Crystal record: Na4LiSbO5 (Cm)

This crystal was derived from Li5BiO5 (Cm) by replacing Bi by Sb, then replacing 80% of the Li by Na in an ordered pattern.

How was it computed?
VASP relaxed the cell in HSE06, with PBE PAW potentials (Li_sv, O, Na_pv, Sb_GW), a 520 eV cutoff, Gaussian smearing of 0.02 eV, 25% exact exchange screened at 0.2 1/Å, and energies, forces and stresses corrected to twice the k-points along each axis by r2SCAN's change. A copy was also relaxed with r2SCAN (VASP).

Computing times, on virtual CPUs of a shared Intel Xeon server
Method | k-points | One run
HSE06 (VASP) | 4×4×3 | 18 min on 16 CPUs
r2SCAN (VASP) | 7×7×5 | 7.2 min on 2 CPUs
SCAN (VASP) | 7×7×5 | 9.4 min on 2 CPUs
r2SCAN50 (VASP) | 4×4×3 | 10 min on 16 CPUs
One run is the wall time to compute the 11-atom cell from scratch, at fixed geometry with those k-points, plus any analysis of its bands, orbitals and charges, which differs between methods. Semilocal runs correct the energies, forces and stresses of HSE06 (VASP) for a coarse k-mesh, and a single run's time leaves them out.

Spin-orbit coupling is left out of the properties listed below, though the crystal holds Sb. The HSE06 k-mesh is coarse, which can put its gap about 0.05 eV off.

Where are the atoms?
data_Na4LiSbO5
_symmetry_space_group_name_H-M 'Cm'
_symmetry_Int_Tables_number 8
_cell_length_a 10.694
_cell_length_b 4.266
_cell_length_c 6.427
_cell_angle_alpha 90
_cell_angle_beta 106.91
_cell_angle_gamma 90
loop_
_atom_site_label
_atom_site_fract_x
_atom_site_fract_y
_atom_site_fract_z
Na1 0.008 0 0.0047
Na2 0.9839 0 0.5169
Na3 0.6869 0 0.3672
Li1 0.3646 0 0.1269
Na4 0.3742 0 0.7163
O1 0.8345 0 0.1551
O2 0.8221 0 0.7084
O3 0.557 0 0.0285
O4 0.5534 0 0.5895
O5 0.2024 0 0.8888
Sb1 0.6914 0 0.8708

What does the calculation predict?
Band gap (eV): HSE06 gives 3.61, r2SCAN gives 2.58
Formation energy (eV/atom): HSE06 gives −1.619, r2SCAN gives −1.792
Volume per atom (Å³): HSE06 gives 12.75, r2SCAN gives 12.55

In HSE06 the gap is indirect; the valence edge is mainly O p. r2SCAN50 typically makes a semiconductor's gap 2.2 eV too wide. The hybrid r2SCAN50 in the program VASP disagrees on the band gap, giving 6.78 eV.

What is known of its stability?
At 0 K, the machine-learned potential MACE-MPA-0 finds no imaginary vibration at the zone centre. Its HSE06 energy of mixing from Li5SbO5 and Na5SbO5 in the C2/m structure is +34 meV/atom.